Relaxed structures: LuYCo4

In LuYCo4, the spins of the Co atoms were started parallel, alternating in sign from one plane of Co to the next, or absent. The atoms, the lattice and the sizes of the moments relaxed in each state.

LuYCo4 (F-43m), spins ferromagnetic, relaxed in PBE (VASP):
{"group": "F-43m", "cell": {"a": 7.114}, "sites": [["Co", "16e", 0.1254, 0.1254, 0.3746], ["Lu", "4a", 0, 0, 0], ["Y", "4d", 0.25, 0.25, 0.75]]}

LuYCo4 (F-43m), spins alternating (001) planes, relaxed in PBE (VASP):
{"group": "F-43m", "cell": {"a": 7.053}, "sites": [["Co", "16e", 0.1253, 0.1253, 0.1253], ["Lu", "4b", 0, 0, 0.5], ["Y", "4d", 0.25, 0.25, 0.75]]}

LuYCo4 (F-43m), no spin, relaxed in PBE (VASP):
{"group": "F-43m", "cell": {"a": 7.052}, "sites": [["Co", "16e", 0.1253, 0.1253, 0.3747], ["Lu", "4a", 0, 0, 0], ["Y", "4d", 0.25, 0.25, 0.75]]}
